Computed properties of Zr2Nb3MoN6 (Amm2)

Zr2Nb3MoN6 was modelled from Ta2Nb3MoN6 (Amm2; itself made from NbN by substitution) by replacing Ta by Zr.

VASP relaxed the cell in r2SCAN, with PBE PAW potentials (N, Zr_sv, Nb_sv, Mo_sv), a 520 eV cutoff, Gaussian smearing of 0.1 eV. A copy was also relaxed with LDA (GPAW) and the machine-learned potential PET-OMAD-S.

Computing times, on virtual CPUs of a shared server
Method | k-points | One run
r2SCAN (VASP) | 11×6×11 | not given
r2SCAN (GPAW) | 11×6×11 | 74 min on 8 CPUs
LDA (GPAW) | 11×6×11 | 13 min on 8 CPUs
revTPSS (VASP) | 11×6×11 | not given
PET-OMAD-S | n/a | 2 s on 1 CPU
One run is the wall time to compute the 12-atom cell from scratch, at fixed geometry with those k-points, plus any analysis of its bands, orbitals and charges, which differs between methods.

The density of states is a broadened average over interpolated bands, and can be 20% or more from the value at the Fermi level itself.

The crystal is orthorhombic (Amm2). Its primitive cell in extended XYZ format, in Å:
12
Lattice="0 0 -3.0129 0 -5.6048 0 -7.7897 0 1.5064" pbc="T T T"
N -7.739 -1.477 -1.506
N -7.739 -4.128 -1.506
N -5.251 -1.453 0
N -5.251 -4.152 0
N -2.597 -1.471 -1.506
N -2.597 -4.133 -1.506
Nb -6.039 0 -1.506
Nb -4.35 -2.802 -1.506
Nb -1.715 -2.802 0
Mo -6.937 -2.802 0
Zr -3.493 0 0
Zr -0.821 0 -1.506

Property | r2SCAN | LDA | PET-OMAD-S
Formation energy (eV/atom) | −1.364 | −1.603 | −1.384
Volume per atom (Å³) | 10.96 | 10.42 | 10.72
Bulk modulus (GPa) | n/a | n/a | 277
Density of states within 0.4 eV of E_F (states/eV per atom) | 0.31 | 0.32 | n/a

It has no band gap in r2SCAN, and the states at the Fermi level are mainly Zr d and Nb d.

At 0 K, PET-OMAD-S finds no imaginary vibration in a supercell of 24 atoms.